Relaxed structures: Ca2LuPt7P3

In Ca2LuPt7P3, every Pt atom was replaced by Co, Ni, Pd or Au. Each began in the structure of Ca2LuPt7P3, and the atoms and the lattice relaxed within its symmetry.

Ca2LuPt7P3 (I-4m2), relaxed in PBEsol (our DFT code):
{"group": "I-4m2", "cell": {"a": 4.04, "c": 27.113}, "sites": [["Ca", "4e", 0, 0, 0.1681], ["Lu", "2a", 0, 0, 0], ["P", "2c", 0, 0.5, 0.25], ["P", "4e", 0, 0, 0.3755], ["Pt", "2b", 0, 0, 0.5], ["Pt", "4e", 0, 0, 0.2914], ["Pt", "4f", 0, 0.5, 0.0755], ["Pt", "4f", 0, 0.5, 0.5766]]}

Ca2LuNi7P3 (I-4m2), relaxed in r2SCAN (our DFT code):
{"group": "I-4m2", "cell": {"a": 3.869, "c": 25.133}, "sites": [["Ca", "4e", 0, 0, 0.1656], ["Lu", "2a", 0, 0, 0], ["Ni", "2b", 0, 0, 0.5], ["Ni", "4e", 0, 0, 0.2902], ["Ni", "4f", 0, 0.5, 0.0738], ["Ni", "4f", 0, 0.5, 0.5744], ["P", "2c", 0, 0.5, 0.25], ["P", "4e", 0, 0, 0.3793]]}

Ca2LuNi7P3 (I-4m2), relaxed in HSE06 (our DFT code):
{"group": "I-4m2", "cell": {"a": 3.901, "c": 24.833}, "sites": [["Ca", "4e", 0, 0, 0.1651], ["Lu", "2a", 0, 0, 0], ["Ni", "2b", 0, 0, 0.5], ["Ni", "4e", 0, 0, 0.2889], ["Ni", "4f", 0, 0.5, 0.0737], ["Ni", "4f", 0, 0.5, 0.5748], ["P", "2c", 0, 0.5, 0.25], ["P", "4e", 0, 0, 0.3798]]}

Ca2LuPd7P3 (I-4m2), relaxed in r2SCAN (our DFT code):
{"group": "I-4m2", "cell": {"a": 4.103, "c": 26.878}, "sites": [["Ca", "4e", 0, 0, 0.1671], ["Lu", "2a", 0, 0, 0], ["P", "2c", 0, 0.5, 0.25], ["P", "4e", 0, 0, 0.3767], ["Pd", "2b", 0, 0, 0.5], ["Pd", "4e", 0, 0, 0.29], ["Pd", "4f", 0, 0.5, 0.075], ["Pd", "4f", 0, 0.5, 0.5761]]}

Ca2LuPd7P3 (I-4m2), relaxed in HSE06 (our DFT code):
{"group": "I-4m2", "cell": {"a": 4.121, "c": 26.693}, "sites": [["Ca", "4e", 0, 0, 0.1671], ["Lu", "2a", 0, 0, 0], ["P", "2c", 0, 0.5, 0.25], ["P", "4e", 0, 0, 0.3769], ["Pd", "2b", 0, 0, 0.5], ["Pd", "4e", 0, 0, 0.2894], ["Pd", "4f", 0, 0.5, 0.0754], ["Pd", "4f", 0, 0.5, 0.5767]]}

Ca2LuAu7P3 (I-4m2), unstable to distortion according to a learned potential, relaxed in SG4 (VASP):
{"group": "I-4m2", "cell": {"a": 4.211, "c": 28.129}, "sites": [["Au", "2b", 0, 0, 0.5], ["Au", "4e", 0, 0, 0.288], ["Au", "4f", 0, 0.5, 0.077], ["Au", "4f", 0, 0.5, 0.5738], ["Ca", "4e", 0, 0, 0.1669], ["Lu", "2a", 0, 0, 0], ["P", "2c", 0, 0.5, 0.25], ["P", "4e", 0, 0, 0.3735]]}

Ca2LuAu7P3 (I-4m2), unstable to distortion according to a learned potential, relaxed in r2SCAN (our DFT code):
{"group": "I-4m2", "cell": {"a": 4.245, "c": 28.573}, "sites": [["Au", "2b", 0, 0, 0.5], ["Au", "4e", 0, 0, 0.2877], ["Au", "4f", 0, 0.5, 0.0793], ["Au", "4f", 0, 0.5, 0.5716], ["Ca", "4e", 0, 0, 0.1669], ["Lu", "2a", 0, 0, 0], ["P", "2c", 0, 0.5, 0.25], ["P", "4e", 0, 0, 0.3727]]}

Ca2LuAu7P3 (I-4m2), unstable to distortion according to a learned potential, relaxed in HSE06 (our DFT code):
{"group": "I-4m2", "cell": {"a": 4.278, "c": 28.388}, "sites": [["Au", "2b", 0, 0, 0.5], ["Au", "4e", 0, 0, 0.2871], ["Au", "4f", 0, 0.5, 0.0817], ["Au", "4f", 0, 0.5, 0.5722], ["Ca", "4e", 0, 0, 0.1677], ["Lu", "2a", 0, 0, 0], ["P", "2c", 0, 0.5, 0.25], ["P", "4e", 0, 0, 0.3735]]}

Ca2LuNi7P3 (I-4m2), held on the lattice of Ca2LuPt7P3, relaxed in PBEsol (our DFT code):
{"group": "I-4m2", "cell": {"a": 4.04, "c": 27.113}, "sites": [["Ca", "4e", 0, 0, 0.1648], ["Lu", "2a", 0, 0, 0], ["Ni", "2b", 0, 0, 0.5], ["Ni", "4e", 0, 0, 0.2902], ["Ni", "4f", 0, 0.5, 0.0734], ["Ni", "4f", 0, 0.5, 0.5737], ["P", "2c", 0, 0.5, 0.25], ["P", "4e", 0, 0, 0.3842]]}

Ca2LuNi7P3 (I-4m2), held on the lattice of Ca2LuPt7P3, relaxed in r2SCAN (our DFT code):
{"group": "I-4m2", "cell": {"a": 4.065, "c": 27.28}, "sites": [["Ca", "4e", 0, 0, 0.1648], ["Lu", "2a", 0, 0, 0], ["Ni", "2b", 0, 0, 0.5], ["Ni", "4e", 0, 0, 0.2894], ["Ni", "4f", 0, 0.5, 0.0731], ["Ni", "4f", 0, 0.5, 0.5733], ["P", "2c", 0, 0.5, 0.25], ["P", "4e", 0, 0, 0.3846]]}

Ca2LuNi7P3 (I-4m2), held on the lattice of Ca2LuPt7P3, relaxed in HSE06 (our DFT code):
{"group": "I-4m2", "cell": {"a": 4.065, "c": 27.195}, "sites": [["Ca", "4e", 0, 0, 0.1593], ["Lu", "2a", 0, 0, 0], ["Ni", "2b", 0, 0, 0.5], ["Ni", "4e", 0, 0, 0.2726], ["Ni", "4f", 0, 0.5, 0.0672], ["Ni", "4f", 0, 0.5, 0.5673], ["P", "2c", 0, 0.5, 0.25], ["P", "4e", 0, 0, 0.4019]]}
